Relaxed structures: YSe2

Superlattices of YSe2 and YS2 were built with (100) interfaces. Each has n planes of Se and then n of S, and n was varied. Each stands free: its atoms and lattice relaxed, so the two kinds of layer share one in-plane lattice. The two pure crystals are given unstrained, in the same structure.

YSe2 (Immm), unstable to distortion according to a learned potential, relaxed in r2SCAN (VASP):
{"group": "Immm", "cell": {"a": 4.013, "b": 5.433, "c": 13.614}, "sites": [["Se", "4h", 0, 0.2537, 0.5], ["Se", "4j", 0, 0.5, 0.2126], ["Y", "4i", 0, 0, 0.1409]]}

YSe2 (Immm), unstable to distortion according to a learned potential, relaxed in PBEsol (VASP):
{"group": "Immm", "cell": {"a": 3.935, "b": 5.384, "c": 13.397}, "sites": [["Se", "4h", 0, 0.2507, 0.5], ["Se", "4j", 0, 0.5, 0.2104], ["Y", "4i", 0, 0, 0.1401]]}

YSe2 (Immm), unstable to distortion according to a learned potential, relaxed in revTPSS (VASP):
{"group": "Immm", "cell": {"a": 3.968, "b": 5.445, "c": 13.519}, "sites": [["Se", "4h", 0, 0.2518, 0.5], ["Se", "4j", 0, 0.5, 0.2105], ["Y", "4i", 0, 0, 0.1403]]}

YSeS (Pmmm), 1 + 1 superlattice, unstable to distortion according to a learned potential, relaxed in PBEsol (VASP):
{"group": "Pmmm", "cell": {"a": 3.948, "b": 5.472, "c": 12.838}, "sites": [["S", "2n", 0, 0.3069, 0.5], ["S", "2r", 0, 0.5, 0.2119], ["Se", "2o", 0.5, 0.2217, 0], ["Se", "2s", 0.5, 0, 0.3018], ["Y", "2q", 0, 0, 0.1534], ["Y", "2t", 0.5, 0.5, 0.3521]]}

YSeS (Pmmm), 1 + 1 superlattice, unstable to distortion according to a learned potential, relaxed in revTPSS (VASP):
{"group": "Pmmm", "cell": {"a": 3.983, "b": 5.556, "c": 12.951}, "sites": [["S", "2n", 0, 0.3083, 0.5], ["S", "2r", 0, 0.5, 0.2116], ["Se", "2o", 0.5, 0.2181, 0], ["Se", "2s", 0.5, 0, 0.3018], ["Y", "2q", 0, 0, 0.1537], ["Y", "2t", 0.5, 0.5, 0.3515]]}

YSeS (Pmmn), 2 + 2 superlattice, unstable to distortion according to a learned potential, relaxed in PBEsol (VASP):
{"group": "Pmmn", "origin": 2, "cell": {"a": 5.487, "b": 12.836, "c": 7.904}, "sites": [["S", "4e", 0.25, 0.542, 0.6252], ["S", "4f", 0.0572, 0.25, 0.623], ["Se", "4e", 0.25, 0.5473, 0.1244], ["Se", "4f", 0.0309, 0.25, 0.1271], ["Y", "4e", 0.25, 0.0973, 0.3809], ["Y", "4e", 0.25, 0.1017, 0.8686]]}

YS2 (Immm), unstable to distortion according to a learned potential, relaxed in PBEsol (VASP):
{"group": "Immm", "cell": {"a": 3.889, "b": 5.324, "c": 12.586}, "sites": [["S", "4h", 0, 0.3011, 0.5], ["S", "4j", 0, 0.5, 0.2063], ["Y", "4i", 0, 0, 0.1513]]}

YS2 (Immm), unstable to distortion according to a learned potential, relaxed in revTPSS (VASP):
{"group": "Immm", "cell": {"a": 3.924, "b": 5.403, "c": 12.707}, "sites": [["S", "4h", 0, 0.3024, 0.5], ["S", "4j", 0, 0.5, 0.2062], ["Y", "4i", 0, 0, 0.1516]]}
